Relaxed structures: V3Cr2C2N3

In V3Cr2C2N3, every Cr atom was replaced by Al, Si or W. Each began in the structure of V3Cr2C2N3, and the atoms and the lattice relaxed within its symmetry.

V3Cr2C2N3 (R3m), spin-polarized, unstable to distortion according to a learned potential, relaxed in r2SCAN (VASP):
{"group": "R3m", "cell": {"a": 2.939, "c": 36.092}, "sites": [["C", "3a", 0, 0, 0.4999], ["C", "3a", 0, 0, 0.8998], ["Cr", "3a", 0, 0, 0.5974], ["Cr", "3a", 0, 0, 0.9988], ["N", "3a", 0, 0, 0.1002], ["N", "3a", 0, 0, 0.301], ["N", "3a", 0, 0, 0.7012], ["V", "3a", 0, 0, 0.1995], ["V", "3a", 0, 0, 0.4006], ["V", "3a", 0, 0, 0.8015]]}

V3Al2C2N3 (R3m), relaxed in PBEsol (VASP):
{"group": "R3m", "cell": {"a": 2.883, "c": 35.802}, "sites": [["Al", "3a", 0, 0, 0.0004], ["Al", "3a", 0, 0, 0.3993], ["C", "3a", 0, 0, 0.1002], ["C", "3a", 0, 0, 0.5007], ["N", "3a", 0, 0, 0.3012], ["N", "3a", 0, 0, 0.6985], ["N", "3a", 0, 0, 0.9006], ["V", "3a", 0, 0, 0.1992], ["V", "3a", 0, 0, 0.5989], ["V", "3a", 0, 0, 0.8009]]}

V3Si2C2N3 (R3m), spin-polarized, unstable to distortion according to a learned potential, relaxed in PBEsol (VASP):
{"group": "R3m", "cell": {"a": 2.852, "c": 36.473}, "sites": [["C", "3a", 0, 0, 0.0948], ["C", "3a", 0, 0, 0.5004], ["N", "3a", 0, 0, 0.307], ["N", "3a", 0, 0, 0.6963], ["N", "3a", 0, 0, 0.9002], ["Si", "3a", 0, 0, 0.4043], ["Si", "3a", 0, 0, 0], ["V", "3a", 0, 0, 0.1987], ["V", "3a", 0, 0, 0.5961], ["V", "3a", 0, 0, 0.8021]]}

V3W2C2N3 (R3m), unstable to distortion according to a learned potential, relaxed in PBEsol (VASP):
{"group": "R3m", "cell": {"a": 2.917, "c": 37.693}, "sites": [["C", "3a", 0, 0, 0.1059], ["C", "3a", 0, 0, 0.5022], ["N", "3a", 0, 0, 0.294], ["N", "3a", 0, 0, 0.6993], ["N", "3a", 0, 0, 0.8987], ["V", "3a", 0, 0, 0.201], ["V", "3a", 0, 0, 0.5932], ["V", "3a", 0, 0, 0.8033], ["W", "3a", 0, 0, 0.4066], ["W", "3a", 0, 0, 0.9958]]}

V3Al2C2N3 (R3m), held on the lattice of V3Cr2C2N3, relaxed in r2SCAN (VASP):
{"group": "R3m", "cell": {"a": 2.952, "c": 35.765}, "sites": [["Al", "3a", 0, 0, 0.6006], ["Al", "3a", 0, 0, 0.9995], ["C", "3a", 0, 0, 0.4992], ["C", "3a", 0, 0, 0.9], ["N", "3a", 0, 0, 0.099], ["N", "3a", 0, 0, 0.3015], ["N", "3a", 0, 0, 0.6987], ["V", "3a", 0, 0, 0.1994], ["V", "3a", 0, 0, 0.4011], ["V", "3a", 0, 0, 0.8011]]}

V3Al2C2N3 (R3m), held on the lattice of V3Cr2C2N3, relaxed in PBEsol (VASP):
{"group": "R3m", "cell": {"a": 2.898, "c": 35.184}, "sites": [["Al", "3a", 0, 0, 0.6005], ["Al", "3a", 0, 0, 0.9997], ["C", "3a", 0, 0, 0.4992], ["C", "3a", 0, 0, 0.8998], ["N", "3a", 0, 0, 0.0993], ["N", "3a", 0, 0, 0.3015], ["N", "3a", 0, 0, 0.699], ["V", "3a", 0, 0, 0.1992], ["V", "3a", 0, 0, 0.4013], ["V", "3a", 0, 0, 0.8005]]}
